Crystal record: Sr2MgLi (P4mm)

This crystal was derived from Sr2MgAg (P4mm) by replacing Ag by Li.

How was it computed?
We optimised the atoms and lattice with plane-wave r2SCAN in our DFT code, keeping the symmetry. For comparison we relaxed it with the hybrid HSE06 (our DFT code).

Computing times, on virtual CPUs of a shared AMD EPYC server
Method | k-points | One run
r2SCAN (our DFT code) | 10×10×4 | 42 s on 1 CPU
r2SCAN+SOC (our DFT code) | 10×10×4 | 81 s on 2 CPUs
HSE06 (our DFT code) | 8×8×3 | 57 s on 2 CPUs
One run is the wall time to compute the 4-atom cell from scratch, at fixed geometry with those k-points, plus any analysis of its bands, orbitals and charges, which differs between methods.

The plasma energy is the unscreened one, from the bands' slopes on the Fermi surface, which was sampled on a fine grid of its own, and not on the k-mesh. It is not the plasmon's energy, which is shifted by transitions between bands. Among metals that have been measured, Drude fits to optical data mostly come within 10% of such values for simple and noble metals. They are up to about 40% lower for transition metals and their compounds, and lower still for strongly correlated ones. The mean over directions is a root mean square. The resistivity is only the part that phonons cause in a perfect, ordered crystal, by the Boltzmann equation with harmonic phonons and no thermal expansion. In tests, half of 74 compounds measured 1.1 to 2 times r2SCAN's value, or 1.2 to 2.1 times PBEsol's, in part from their defects. A quarter measured more, carbides often several times as much, and a few about a third less than was computed. The mean over directions is the inverse of the mean conductivity, and is near a polycrystal's value. HSE06 tends to make a metal's bands too wide and its moments too large, so a GGA is often nearer to measurement.

Where are the atoms?
Tetragonal, P4mm (No. 99), with a = 4.056 Å, c = 9.103 Å
Mg 1a (0, 0, 0.620)
Sr 1a (0, 0, 0.015), 1b (1/2, 1/2, 0.372)
Li 1b (1/2, 1/2, 0.758)

What is known of its stability?
At 0 K, r2SCAN finds no imaginary vibration in a supercell of 128 atoms.

What does the calculation predict?
Property | r2SCAN | HSE06
Formation energy (eV/atom) | −0.001 | −0.009
Volume per atom (Å³) | 37.43 | 37.63
Resistivity from phonons at 300 K (mean over directions), in μΩ cm | 18.4 | n/a
Drude plasma energy (mean over directions), in eV | 3.40 | n/a

It has no band gap in r2SCAN. It has none in HSE06 either. Local-orbital PBEsol in the program SIESTA disagrees on the volume per atom, giving 34.20 Å³.